Relaxed structures: HfPtSSe3

Hydrostatic pressure was applied to HfPtSSe3. The atoms and the lattice relaxed at each pressure.

HfPtSSe3 (P3m1), at 1.5 GPa, relaxed in r2SCAN+D3(BJ):
{"group": "P3m1", "cell": {"a": 3.676, "c": 11.251}, "sites": [["Hf", "1b", "1/3", "2/3", 0.9915], ["Pt", "1b", "1/3", "2/3", 0.502], ["S", "1a", 0, 0, 0.8683], ["Se", "1a", 0, 0, 0.3851], ["Se", "1c", "2/3", "1/3", 0.134], ["Se", "1c", "2/3", "1/3", 0.619]]}

HfPtSSe3 (P3m1), at 1.5 GPa, relaxed in rVV10:
{"group": "P3m1", "cell": {"a": 3.739, "c": 11.233}, "sites": [["Hf", "1b", "1/3", "2/3", 0.9909], ["Pt", "1b", "1/3", "2/3", 0.502], ["S", "1a", 0, 0, 0.8669], ["Se", "1a", 0, 0, 0.382], ["Se", "1c", "2/3", "1/3", 0.1361], ["Se", "1c", "2/3", "1/3", 0.6222]]}

HfPtSSe3 (P3m1), at 3 GPa, relaxed in r2SCAN+D3(BJ):
{"group": "P3m1", "cell": {"a": 3.661, "c": 11.006}, "sites": [["Hf", "1b", "1/3", "2/3", 0.9915], ["Pt", "1b", "1/3", "2/3", 0.502], ["S", "1a", 0, 0, 0.8653], ["Se", "1a", 0, 0, 0.3825], ["Se", "1c", "2/3", "1/3", 0.1371], ["Se", "1c", "2/3", "1/3", 0.6216]]}

HfPtSSe3 (P3m1), at 3 GPa, relaxed in rVV10:
{"group": "P3m1", "cell": {"a": 3.721, "c": 11.01}, "sites": [["Hf", "1b", "1/3", "2/3", 0.9908], ["Pt", "1b", "1/3", "2/3", 0.502], ["S", "1a", 0, 0, 0.8639], ["Se", "1a", 0, 0, 0.3796], ["Se", "1c", "2/3", "1/3", 0.139], ["Se", "1c", "2/3", "1/3", 0.6247]]}

HfPtSSe3 (P3m1), at 6 GPa, relaxed in r2SCAN+D3(BJ):
{"group": "P3m1", "cell": {"a": 3.632, "c": 10.664}, "sites": [["Hf", "1b", "1/3", "2/3", 0.9915], ["Pt", "1b", "1/3", "2/3", 0.5019], ["S", "1a", 0, 0, 0.8608], ["Se", "1a", 0, 0, 0.3786], ["Se", "1c", "2/3", "1/3", 0.1418], ["Se", "1c", "2/3", "1/3", 0.6255]]}

HfPtSSe3 (P3m1), at 6 GPa, relaxed in rVV10:
{"group": "P3m1", "cell": {"a": 3.688, "c": 10.712}, "sites": [["Hf", "1b", "1/3", "2/3", 0.9907], ["Pt", "1b", "1/3", "2/3", 0.5021], ["S", "1a", 0, 0, 0.8597], ["Se", "1a", 0, 0, 0.3762], ["Se", "1c", "2/3", "1/3", 0.143], ["Se", "1c", "2/3", "1/3", 0.6283]]}
